Relaxed structures: Nb7Co6

A uniaxial stress strained Nb7Co6 along [0001]. Positive strain is tensile. The atoms and the rest of the lattice relaxed, so that the only stress is the imposed one.

Nb7Co6 (R-3m), -1% uniaxial strain along [0001], relaxed in PBEsol (VASP):
{"group": "R-3m", "cell": {"a": 4.927, "c": 25.485}, "sites": [["Co", "18h", 0.0084, 0.5042, 0.4118], ["Nb", "3a", 0, 0, 0], ["Nb", "6c", 0, 0, 0.1661], ["Nb", "6c", 0, 0, 0.3464], ["Nb", "6c", 0, 0, 0.4501]]}

Nb7Co6 (R-3m), -0.5% uniaxial strain along [0001], relaxed in PBEsol (VASP):
{"group": "R-3m", "cell": {"a": 4.92, "c": 25.613}, "sites": [["Co", "18h", 0.0082, 0.5041, 0.4118], ["Nb", "3a", 0, 0, 0], ["Nb", "6c", 0, 0, 0.1661], ["Nb", "6c", 0, 0, 0.3465], ["Nb", "6c", 0, 0, 0.4501]]}

Nb7Co6 (R-3m), +0.5% uniaxial strain along [0001], relaxed in PBEsol (VASP):
{"group": "R-3m", "cell": {"a": 4.905, "c": 25.871}, "sites": [["Co", "18h", 0.0079, 0.5039, 0.4118], ["Nb", "3a", 0, 0, 0], ["Nb", "6c", 0, 0, 0.1661], ["Nb", "6c", 0, 0, 0.3467], ["Nb", "6c", 0, 0, 0.45]]}

Nb7Co6 (R-3m), +1% uniaxial strain along [0001], relaxed in PBEsol (VASP):
{"group": "R-3m", "cell": {"a": 4.898, "c": 25.999}, "sites": [["Co", "18h", 0.0078, 0.5039, 0.4118], ["Nb", "3a", 0, 0, 0], ["Nb", "6c", 0, 0, 0.1661], ["Nb", "6c", 0, 0, 0.3468], ["Nb", "6c", 0, 0, 0.45]]}

Nb7Co6 (R-3m), +1% uniaxial strain along [0001], other dimensions held, relaxed in PBEsol (VASP):
{"group": "R-3m", "cell": {"a": 4.912, "c": 25.999}, "sites": [["Co", "18h", 0.0079, 0.5039, 0.4118], ["Nb", "3a", 0, 0, 0], ["Nb", "6c", 0, 0, 0.166], ["Nb", "6c", 0, 0, 0.3467], ["Nb", "6c", 0, 0, 0.45]]}
